Relaxed structures: WB

A uniaxial stress strained WB along [001]. Positive strain is tensile. The atoms and the rest of the lattice relaxed, so that the only stress is the imposed one.

WB (Cmcm), -1.5% uniaxial strain along [001], relaxed in r2SCAN (VASP):
{"group": "Cmcm", "cell": {"a": 3.174, "b": 8.515, "c": 3.053}, "sites": [["B", "4c", 0, 0.4392, 0.25], ["W", "4c", 0, 0.1446, 0.25]]}

WB (Cmcm), -1.5% uniaxial strain along [001], relaxed in PBE (VASP):
{"group": "Cmcm", "cell": {"a": 3.19, "b": 8.569, "c": 3.059}, "sites": [["B", "4c", 0, 0.4397, 0.25], ["W", "4c", 0, 0.1446, 0.25]]}

WB (Cmcm), -0.75% uniaxial strain along [001], relaxed in r2SCAN (VASP):
{"group": "Cmcm", "cell": {"a": 3.169, "b": 8.487, "c": 3.077}, "sites": [["B", "4c", 0, 0.4389, 0.25], ["W", "4c", 0, 0.1446, 0.25]]}

WB (Cmcm), -0.75% uniaxial strain along [001], relaxed in PBE (VASP):
{"group": "Cmcm", "cell": {"a": 3.186, "b": 8.539, "c": 3.082}, "sites": [["B", "4c", 0, 0.4394, 0.25], ["W", "4c", 0, 0.1446, 0.25]]}

WB (Cmcm), +0.75% uniaxial strain along [001], relaxed in r2SCAN (VASP):
{"group": "Cmcm", "cell": {"a": 3.159, "b": 8.44, "c": 3.123}, "sites": [["B", "4c", 0, 0.4384, 0.25], ["W", "4c", 0, 0.1446, 0.25]]}

WB (Cmcm), +0.75% uniaxial strain along [001], relaxed in PBE (VASP):
{"group": "Cmcm", "cell": {"a": 3.175, "b": 8.488, "c": 3.129}, "sites": [["B", "4c", 0, 0.4388, 0.25], ["W", "4c", 0, 0.1446, 0.25]]}

WB (Cmcm), +1.5% uniaxial strain along [001], relaxed in r2SCAN (VASP):
{"group": "Cmcm", "cell": {"a": 3.153, "b": 8.42, "c": 3.146}, "sites": [["B", "4c", 0, 0.4381, 0.25], ["W", "4c", 0, 0.1445, 0.25]]}

WB (Cmcm), +1.5% uniaxial strain along [001], relaxed in PBE (VASP):
{"group": "Cmcm", "cell": {"a": 3.169, "b": 8.467, "c": 3.152}, "sites": [["B", "4c", 0, 0.4385, 0.25], ["W", "4c", 0, 0.1446, 0.25]]}

WB (Cmcm), +1.5% uniaxial strain along [001], other dimensions held, relaxed in r2SCAN (VASP):
{"group": "Cmcm", "cell": {"a": 3.164, "b": 8.463, "c": 3.146}, "sites": [["B", "4c", 0, 0.4383, 0.25], ["W", "4c", 0, 0.1444, 0.25]]}

WB (Cmcm), +1.5% uniaxial strain along [001], other dimensions held, relaxed in PBE (VASP):
{"group": "Cmcm", "cell": {"a": 3.181, "b": 8.512, "c": 3.152}, "sites": [["B", "4c", 0, 0.4387, 0.25], ["W", "4c", 0, 0.1445, 0.25]]}
